Relaxed structures: In4Se3S

In In4Se3S, a fraction x of the In atoms was replaced by Zn. Every composition used one cell of 8 atoms with 4 of these sites, and the atoms and the lattice relaxed.

In4Se3S (Pm-3m), relaxed in BLYP (Quantum ESPRESSO):
{"group": "Pm-3m", "cell": {"a": 6.032}, "sites": [["In", "1a", 0, 0, 0], ["In", "3c", 0, 0.5, 0.5], ["S", "1b", 0.5, 0.5, 0.5], ["Se", "3d", 0, 0, 0.5]]}

In4Se3S (Pm-3m), relaxed in r2SCAN+rVV10 (our DFT code):
{"group": "Pm-3m", "cell": {"a": 5.783}, "sites": [["In", "1a", 0, 0, 0], ["In", "3c", 0, 0.5, 0.5], ["S", "1b", 0.5, 0.5, 0.5], ["Se", "3d", 0, 0, 0.5]]}

ZnIn3Se3S (Pm-3m), unstable to distortion according to a learned potential, relaxed in PBEsol (our DFT code):
{"group": "Pm-3m", "cell": {"a": 5.624}, "sites": [["In", "3c", 0, 0.5, 0.5], ["S", "1b", 0.5, 0.5, 0.5], ["Se", "3d", 0, 0, 0.5], ["Zn", "1a", 0, 0, 0]]}

ZnIn3Se3S (Pm-3m), unstable to distortion according to a learned potential, relaxed in LDA (CP2K):
{"group": "Pm-3m", "cell": {"a": 5.582}, "sites": [["In", "3c", 0, 0.5, 0.5], ["S", "1b", 0.5, 0.5, 0.5], ["Se", "3d", 0, 0, 0.5], ["Zn", "1a", 0, 0, 0]]}

Zn2In2Se3S (P4/mmm), unstable to distortion according to a learned potential, relaxed in PBEsol (our DFT code):
{"group": "P4/mmm", "cell": {"a": 5.483, "c": 5.506}, "sites": [["In", "2e", 0, 0.5, 0.5], ["S", "1d", 0.5, 0.5, 0.5], ["Se", "1b", 0, 0, 0.5], ["Se", "2f", 0, 0.5, 0], ["Zn", "1a", 0, 0, 0], ["Zn", "1c", 0.5, 0.5, 0]]}

Zn2In2Se3S (P4/mmm), unstable to distortion according to a learned potential, relaxed in BLYP (Quantum ESPRESSO):
{"group": "P4/mmm", "cell": {"a": 5.722, "c": 5.744}, "sites": [["In", "2e", 0, 0.5, 0.5], ["S", "1d", 0.5, 0.5, 0.5], ["Se", "1b", 0, 0, 0.5], ["Se", "2f", 0, 0.5, 0], ["Zn", "1a", 0, 0, 0], ["Zn", "1c", 0.5, 0.5, 0]]}

Zn2In2Se3S (P4/mmm), unstable to distortion according to a learned potential, relaxed in r2SCAN+rVV10 (our DFT code):
{"group": "P4/mmm", "cell": {"a": 5.504, "c": 5.52}, "sites": [["In", "2e", 0, 0.5, 0.5], ["S", "1d", 0.5, 0.5, 0.5], ["Se", "1b", 0, 0, 0.5], ["Se", "2f", 0, 0.5, 0], ["Zn", "1a", 0, 0, 0], ["Zn", "1c", 0.5, 0.5, 0]]}

Zn2In2Se3S (P4/mmm), unstable to distortion according to a learned potential, relaxed in LDA (CP2K):
{"group": "P4/mmm", "cell": {"a": 5.442, "c": 5.467}, "sites": [["In", "2e", 0, 0.5, 0.5], ["S", "1d", 0.5, 0.5, 0.5], ["Se", "1b", 0, 0, 0.5], ["Se", "2f", 0, 0.5, 0], ["Zn", "1a", 0, 0, 0], ["Zn", "1c", 0.5, 0.5, 0]]}

Zn3InSe3S (P4/mmm), unstable to distortion according to a learned potential, relaxed in PBEsol (our DFT code):
{"group": "P4/mmm", "cell": {"a": 5.381, "c": 5.297}, "sites": [["In", "1c", 0.5, 0.5, 0], ["S", "1d", 0.5, 0.5, 0.5], ["Se", "1b", 0, 0, 0.5], ["Se", "2f", 0, 0.5, 0], ["Zn", "1a", 0, 0, 0], ["Zn", "2e", 0, 0.5, 0.5]]}

Zn3InSe3S (P4/mmm), unstable to distortion according to a learned potential, relaxed in LDA (CP2K):
{"group": "P4/mmm", "cell": {"a": 5.341, "c": 5.261}, "sites": [["In", "1c", 0.5, 0.5, 0], ["S", "1d", 0.5, 0.5, 0.5], ["Se", "1b", 0, 0, 0.5], ["Se", "2f", 0, 0.5, 0], ["Zn", "1a", 0, 0, 0], ["Zn", "2e", 0, 0.5, 0.5]]}

Zn4Se3S (Pm-3m), unstable to distortion according to a learned potential, relaxed in r2SCAN (our DFT code):
{"group": "Pm-3m", "cell": {"a": 5.257}, "sites": [["S", "1b", 0.5, 0.5, 0.5], ["Se", "3d", 0, 0, 0.5], ["Zn", "1a", 0, 0, 0], ["Zn", "3c", 0, 0.5, 0.5]]}

Zn4Se3S (Pm-3m), unstable to distortion according to a learned potential, relaxed in PBEsol (our DFT code):
{"group": "Pm-3m", "cell": {"a": 5.212}, "sites": [["S", "1b", 0.5, 0.5, 0.5], ["Se", "3d", 0, 0, 0.5], ["Zn", "1a", 0, 0, 0], ["Zn", "3c", 0, 0.5, 0.5]]}

Zn4Se3S (Pm-3m), unstable to distortion according to a learned potential, relaxed in r2SCAN+rVV10 (our DFT code):
{"group": "Pm-3m", "cell": {"a": 5.234}, "sites": [["S", "1b", 0.5, 0.5, 0.5], ["Se", "3d", 0, 0, 0.5], ["Zn", "1a", 0, 0, 0], ["Zn", "3c", 0, 0.5, 0.5]]}

Zn4Se3S (Pm-3m), unstable to distortion according to a learned potential, relaxed in LDA (CP2K):
{"group": "Pm-3m", "cell": {"a": 5.174}, "sites": [["S", "1b", 0.5, 0.5, 0.5], ["Se", "3d", 0, 0, 0.5], ["Zn", "1a", 0, 0, 0], ["Zn", "3c", 0, 0.5, 0.5]]}
